Relaxed structures: Mg6AuGa

In Mg6AuGa, every Au atom was replaced by Cu, Zn or Ag. Each began in the structure of Mg6AuGa, and the atoms and the lattice relaxed within its symmetry.

Mg6AuGa (I4/mmm), relaxed in optB86b-vdW (VASP):
{"group": "I4/mmm", "cell": {"a": 4.936, "c": 13.161}, "sites": [["Au", "2a", 0, 0, 0], ["Ga", "2b", 0, 0, 0.5], ["Mg", "4e", 0, 0, 0.2467], ["Mg", "8g", 0, 0.5, 0.1131]]}

Mg6AuGa (I4/mmm), relaxed in OFR2 (VASP):
{"group": "I4/mmm", "cell": {"a": 4.868, "c": 13.134}, "sites": [["Au", "2a", 0, 0, 0], ["Ga", "2b", 0, 0, 0.5], ["Mg", "4e", 0, 0, 0.2467], ["Mg", "8g", 0, 0.5, 0.1125]]}

Mg6CuGa (I4/mmm), relaxed in PBEsol (our DFT code):
{"group": "I4/mmm", "cell": {"a": 4.441, "c": 15.876}, "sites": [["Cu", "2a", 0, 0, 0], ["Ga", "2b", 0, 0, 0.5], ["Mg", "4e", 0, 0, 0.2493], ["Mg", "8g", 0, 0.5, 0.1065]]}

Mg6CuGa (I4/mmm), relaxed in OFR2 (VASP):
{"group": "I4/mmm", "cell": {"a": 4.418, "c": 15.698}, "sites": [["Cu", "2a", 0, 0, 0], ["Ga", "2b", 0, 0, 0.5], ["Mg", "4e", 0, 0, 0.2492], ["Mg", "8g", 0, 0.5, 0.1066]]}

Mg6ZnGa (I4/mmm), relaxed in PBEsol (our DFT code):
{"group": "I4/mmm", "cell": {"a": 4.397, "c": 16.74}, "sites": [["Ga", "2b", 0, 0, 0.5], ["Mg", "4e", 0, 0, 0.2495], ["Mg", "8g", 0, 0.5, 0.1109], ["Zn", "2a", 0, 0, 0]]}

Mg6ZnGa (I4/mmm), relaxed in OFR2 (VASP):
{"group": "I4/mmm", "cell": {"a": 4.356, "c": 16.655}, "sites": [["Ga", "2b", 0, 0, 0.5], ["Mg", "4e", 0, 0, 0.2492], ["Mg", "8g", 0, 0.5, 0.1108], ["Zn", "2a", 0, 0, 0]]}

Mg6AgGa (I4/mmm), relaxed in PBEsol (our DFT code):
{"group": "I4/mmm", "cell": {"a": 4.473, "c": 16.281}, "sites": [["Ag", "2a", 0, 0, 0], ["Ga", "2b", 0, 0, 0.5], ["Mg", "4e", 0, 0, 0.25], ["Mg", "8g", 0, 0.5, 0.1105]]}

Mg6AgGa (I4/mmm), relaxed in optB86b-vdW (VASP):
{"group": "I4/mmm", "cell": {"a": 4.49, "c": 16.302}, "sites": [["Ag", "2a", 0, 0, 0], ["Ga", "2b", 0, 0, 0.5], ["Mg", "4e", 0, 0, 0.25], ["Mg", "8g", 0, 0.5, 0.1111]]}

Mg6AgGa (I4/mmm), relaxed in OFR2 (VASP):
{"group": "I4/mmm", "cell": {"a": 4.426, "c": 16.286}, "sites": [["Ag", "2a", 0, 0, 0], ["Ga", "2b", 0, 0, 0.5], ["Mg", "4e", 0, 0, 0.2497], ["Mg", "8g", 0, 0.5, 0.111]]}
